Zr4MnFe3 (P4/mmm)

Zr4MnFe3 was modelled from Hf4MnFe3 (P4/mmm) by replacing Hf by Zr.

Our DFT code relaxed the cell in PBEsol, with our DFT code's soft PAW datasets, plane waves to 420 eV, Gaussian smearing of 0.1 eV. That geometry also served for r2SCAN (Quantum ESPRESSO). A copy was also relaxed with the hybrid HSE06 (our DFT code) and the machine-learned potential MACE-MPA-0.

Computing times, on virtual CPUs of a shared AMD EPYC server
Method | k-points | One run
PBEsol (our DFT code) | 13×13×3 | 26 s on 1 CPU
r2SCAN (Quantum ESPRESSO) | 13×13×3 | not given
HSE06 (our DFT code) | 12×12×3 | 40 s on 8 CPUs
HISS (our DFT code) | 12×12×3 | 33 s on 8 CPUs
MACE-MPA-0 | n/a | under 1 s on 1 CPU
PBEsol+DMFT (w2dynamics) | 12×12×4 | not given
One run is the wall time to compute the 8-atom cell from scratch, at fixed geometry with those k-points, plus any analysis of its bands, orbitals and charges, which differs between methods. DMFT's k-points and times are for primitive cells, which can have fewer atoms, and one run covers its bands and all the iterations of its loop.

The properties listed below are for a state with no moment on Fe or Mn. The formation energy's elemental references include antiferromagnetic fcc Mn. HSE06 tends to make a metal's bands too wide and its moments too large, so a GGA is often nearer to measurement. The density of states is a broadened average over interpolated bands, and can be 20% or more from the value at the Fermi level itself. A review of the runs doubts the density of states from PBEsol (our DFT code), as the average over energy may be far from the value at the Fermi level itself, and can even change the other way.

The crystal is tetragonal (P4/mmm). Its primitive cell in extended XYZ format, in Å:
8
Lattice="3.1281 0 0 0 3.1281 0 0 0 12.5238" pbc="T T T"
Mn 1.564 1.564 0
Fe 1.564 1.564 6.262
Fe 1.564 1.564 3.17
Fe 1.564 1.564 9.354
Zr 0 0 1.557
Zr 0 0 10.967
Zr 0 0 4.694
Zr 0 0 7.83

At 0 K, MACE-MPA-0 finds no imaginary vibration in a supercell of 32 atoms.

Property | PBEsol | HSE06 | MACE-MPA-0 | r2SCAN
Formation energy (eV/atom) | −0.198 | 0.297 | −0.159 | n/a
Volume per atom (Å³) | 15.32 | 15.79 | 16.12 | n/a
Bulk modulus (GPa) | n/a | n/a | 127 | n/a
Density of states within 0.4 eV of E_F (states/eV per atom) | 0.77 | 0.24 | n/a | 0.59

It has no band gap in PBEsol, and the states at the Fermi level are mainly Fe d and Mn d. It has none in HSE06 or HISS either. Dynamical mean-field theory (PBEsol+DMFT in w2dynamics; U = 6.6 eV and J = 0.82 eV on Fe d; U = 6 eV and J = 0.76 eV on Mn d) describes the paramagnet at 600 K. Such results depend on U and J. The paramagnet is a Fermi liquid. It has a mass enhancement of 1.5 and no large unscreened d moment.